Relaxed structures: ZrSiC2

Biaxial strain was applied to ZrSiC2 in the (0001) plane. Positive strain is tensile. Indices refer to the conventional cell of the ordered crystal (P3m1). The atoms and the rest of the lattice relaxed, so that the only stress is the imposed one.

ZrSiC2 (P3m1), -2% biaxial strain in the (0001) plane, relaxed in PBEsol (Quantum ESPRESSO):
{"group": "P3m1", "cell": {"a": 3.247, "c": 11.181}, "sites": [["C", "1a", 0, 0, 0.2831], ["C", "1b", "1/3", "2/3", 0.7207], ["C", "1c", "2/3", "1/3", 0.0038], ["C", "1c", "2/3", "1/3", 0.5003], ["Si", "1a", 0, 0, 0.449], ["Si", "1c", "2/3", "1/3", 0.6726], ["Zr", "1b", "1/3", "2/3", 0.9225], ["Zr", "1c", "2/3", "1/3", 0.1999]]}

ZrSiC2 (P3m1), -2% biaxial strain in the (0001) plane, relaxed in PBE (VASP):
{"group": "P3m1", "cell": {"a": 3.275, "c": 11.264}, "sites": [["C", "1a", 0, 0, 0.2833], ["C", "1b", "1/3", "2/3", 0.7206], ["C", "1c", "2/3", "1/3", 0.0038], ["C", "1c", "2/3", "1/3", 0.5003], ["Si", "1a", 0, 0, 0.4488], ["Si", "1c", "2/3", "1/3", 0.6721], ["Zr", "1b", "1/3", "2/3", 0.9227], ["Zr", "1c", "2/3", "1/3", 0.2004]]}

ZrSiC2 (P3m1), -2% biaxial strain in the (0001) plane, relaxed in LDA (CP2K):
{"group": "P3m1", "cell": {"a": 3.22, "c": 11.109}, "sites": [["C", "1a", 0, 0, 0.2836], ["C", "1b", "1/3", "2/3", 0.7205], ["C", "1c", "2/3", "1/3", 0.0039], ["C", "1c", "2/3", "1/3", 0.5007], ["Si", "1a", 0, 0, 0.4491], ["Si", "1c", "2/3", "1/3", 0.6726], ["Zr", "1b", "1/3", "2/3", 0.9221], ["Zr", "1c", "2/3", "1/3", 0.1995]]}

ZrSiC2 (P3m1), -1% biaxial strain in the (0001) plane, relaxed in PBEsol (Quantum ESPRESSO):
{"group": "P3m1", "cell": {"a": 3.281, "c": 11.114}, "sites": [["C", "1a", 0, 0, 0.282], ["C", "1b", "1/3", "2/3", 0.7209], ["C", "1c", "2/3", "1/3", 0.0033], ["C", "1c", "2/3", "1/3", 0.4999], ["Si", "1a", 0, 0, 0.4487], ["Si", "1c", "2/3", "1/3", 0.673], ["Zr", "1b", "1/3", "2/3", 0.9236], ["Zr", "1c", "2/3", "1/3", 0.2007]]}

ZrSiC2 (P3m1), -1% biaxial strain in the (0001) plane, relaxed in PBE (VASP):
{"group": "P3m1", "cell": {"a": 3.308, "c": 11.2}, "sites": [["C", "1a", 0, 0, 0.2821], ["C", "1b", "1/3", "2/3", 0.7209], ["C", "1c", "2/3", "1/3", 0.0034], ["C", "1c", "2/3", "1/3", 0.4999], ["Si", "1a", 0, 0, 0.4483], ["Si", "1c", "2/3", "1/3", 0.6724], ["Zr", "1b", "1/3", "2/3", 0.9238], ["Zr", "1c", "2/3", "1/3", 0.2011]]}

ZrSiC2 (P3m1), -1% biaxial strain in the (0001) plane, relaxed in LDA (CP2K):
{"group": "P3m1", "cell": {"a": 3.253, "c": 11.043}, "sites": [["C", "1a", 0, 0, 0.2824], ["C", "1b", "1/3", "2/3", 0.7208], ["C", "1c", "2/3", "1/3", 0.0033], ["C", "1c", "2/3", "1/3", 0.5002], ["Si", "1a", 0, 0, 0.4487], ["Si", "1c", "2/3", "1/3", 0.6731], ["Zr", "1b", "1/3", "2/3", 0.9233], ["Zr", "1c", "2/3", "1/3", 0.2002]]}

ZrSiC2 (P3m1), +1% biaxial strain in the (0001) plane, relaxed in PBEsol (Quantum ESPRESSO):
{"group": "P3m1", "cell": {"a": 3.347, "c": 10.974}, "sites": [["C", "1a", 0, 0, 0.2794], ["C", "1b", "1/3", "2/3", 0.7213], ["C", "1c", "2/3", "1/3", 0.0023], ["C", "1c", "2/3", "1/3", 0.4989], ["Si", "1a", 0, 0, 0.4478], ["Si", "1c", "2/3", "1/3", 0.6738], ["Zr", "1b", "1/3", "2/3", 0.926], ["Zr", "1c", "2/3", "1/3", 0.2024]]}

ZrSiC2 (P3m1), +1% biaxial strain in the (0001) plane, relaxed in PBE (VASP):
{"group": "P3m1", "cell": {"a": 3.375, "c": 11.066}, "sites": [["C", "1a", 0, 0, 0.2796], ["C", "1b", "1/3", "2/3", 0.7215], ["C", "1c", "2/3", "1/3", 0.0024], ["C", "1c", "2/3", "1/3", 0.4991], ["Si", "1a", 0, 0, 0.4474], ["Si", "1c", "2/3", "1/3", 0.6732], ["Zr", "1b", "1/3", "2/3", 0.9262], ["Zr", "1c", "2/3", "1/3", 0.2027]]}

ZrSiC2 (P3m1), +1% biaxial strain in the (0001) plane, relaxed in LDA (CP2K):
{"group": "P3m1", "cell": {"a": 3.318, "c": 10.906}, "sites": [["C", "1a", 0, 0, 0.2799], ["C", "1b", "1/3", "2/3", 0.7213], ["C", "1c", "2/3", "1/3", 0.0023], ["C", "1c", "2/3", "1/3", 0.4993], ["Si", "1a", 0, 0, 0.4478], ["Si", "1c", "2/3", "1/3", 0.6739], ["Zr", "1b", "1/3", "2/3", 0.9257], ["Zr", "1c", "2/3", "1/3", 0.2018]]}

ZrSiC2 (P3m1), +2% biaxial strain in the (0001) plane, relaxed in PBEsol (Quantum ESPRESSO):
{"group": "P3m1", "cell": {"a": 3.38, "c": 10.901}, "sites": [["C", "1a", 0, 0, 0.278], ["C", "1b", "1/3", "2/3", 0.7216], ["C", "1c", "2/3", "1/3", 0.0018], ["C", "1c", "2/3", "1/3", 0.4984], ["Si", "1a", 0, 0, 0.4473], ["Si", "1c", "2/3", "1/3", 0.6742], ["Zr", "1b", "1/3", "2/3", 0.9273], ["Zr", "1c", "2/3", "1/3", 0.2033]]}

ZrSiC2 (P3m1), +2% biaxial strain in the (0001) plane, relaxed in PBE (VASP):
{"group": "P3m1", "cell": {"a": 3.409, "c": 10.997}, "sites": [["C", "1a", 0, 0, 0.2783], ["C", "1b", "1/3", "2/3", 0.7218], ["C", "1c", "2/3", "1/3", 0.0019], ["C", "1c", "2/3", "1/3", 0.4987], ["Si", "1a", 0, 0, 0.4469], ["Si", "1c", "2/3", "1/3", 0.6736], ["Zr", "1b", "1/3", "2/3", 0.9274], ["Zr", "1c", "2/3", "1/3", 0.2035]]}

ZrSiC2 (P3m1), +2% biaxial strain in the (0001) plane, relaxed in r2SCAN (VASP):
{"group": "P3m1", "cell": {"a": 3.401, "c": 10.961}, "sites": [["C", "1a", 0, 0, 0.2785], ["C", "1b", "1/3", "2/3", 0.7215], ["C", "1c", "2/3", "1/3", 0.0024], ["C", "1c", "2/3", "1/3", 0.4985], ["Si", "1a", 0, 0, 0.4465], ["Si", "1c", "2/3", "1/3", 0.6729], ["Zr", "1b", "1/3", "2/3", 0.9273], ["Zr", "1c", "2/3", "1/3", 0.2045]]}

ZrSiC2 (P3m1), +2% biaxial strain in the (0001) plane, relaxed in LDA (CP2K):
{"group": "P3m1", "cell": {"a": 3.351, "c": 10.834}, "sites": [["C", "1a", 0, 0, 0.2785], ["C", "1b", "1/3", "2/3", 0.7216], ["C", "1c", "2/3", "1/3", 0.0017], ["C", "1c", "2/3", "1/3", 0.4989], ["Si", "1a", 0, 0, 0.4473], ["Si", "1c", "2/3", "1/3", 0.6743], ["Zr", "1b", "1/3", "2/3", 0.927], ["Zr", "1c", "2/3", "1/3", 0.2027]]}

ZrSiC2 (P3m1), +2% biaxial strain in the (0001) plane, other dimensions held, relaxed in PBEsol (Quantum ESPRESSO):
{"group": "P3m1", "cell": {"a": 3.38, "c": 11.045}, "sites": [["C", "1a", 0, 0, 0.2787], ["C", "1b", "1/3", "2/3", 0.7219], ["C", "1c", "2/3", "1/3", 0.0023], ["C", "1c", "2/3", "1/3", 0.4988], ["Si", "1a", 0, 0, 0.447], ["Si", "1c", "2/3", "1/3", 0.6736], ["Zr", "1b", "1/3", "2/3", 0.9269], ["Zr", "1c", "2/3", "1/3", 0.2028]]}

ZrSiC2 (P3m1), +2% biaxial strain in the (0001) plane, other dimensions held, relaxed in PBE (VASP):
{"group": "P3m1", "cell": {"a": 3.409, "c": 11.133}, "sites": [["C", "1a", 0, 0, 0.2789], ["C", "1b", "1/3", "2/3", 0.7221], ["C", "1c", "2/3", "1/3", 0.0023], ["C", "1c", "2/3", "1/3", 0.499], ["Si", "1a", 0, 0, 0.4467], ["Si", "1c", "2/3", "1/3", 0.673], ["Zr", "1b", "1/3", "2/3", 0.927], ["Zr", "1c", "2/3", "1/3", 0.2031]]}

ZrSiC2 (P3m1), +2% biaxial strain in the (0001) plane, other dimensions held, relaxed in LDA (CP2K):
{"group": "P3m1", "cell": {"a": 3.351, "c": 10.976}, "sites": [["C", "1a", 0, 0, 0.2791], ["C", "1b", "1/3", "2/3", 0.7219], ["C", "1c", "2/3", "1/3", 0.0022], ["C", "1c", "2/3", "1/3", 0.4992], ["Si", "1a", 0, 0, 0.4471], ["Si", "1c", "2/3", "1/3", 0.6737], ["Zr", "1b", "1/3", "2/3", 0.9266], ["Zr", "1c", "2/3", "1/3", 0.2022]]}
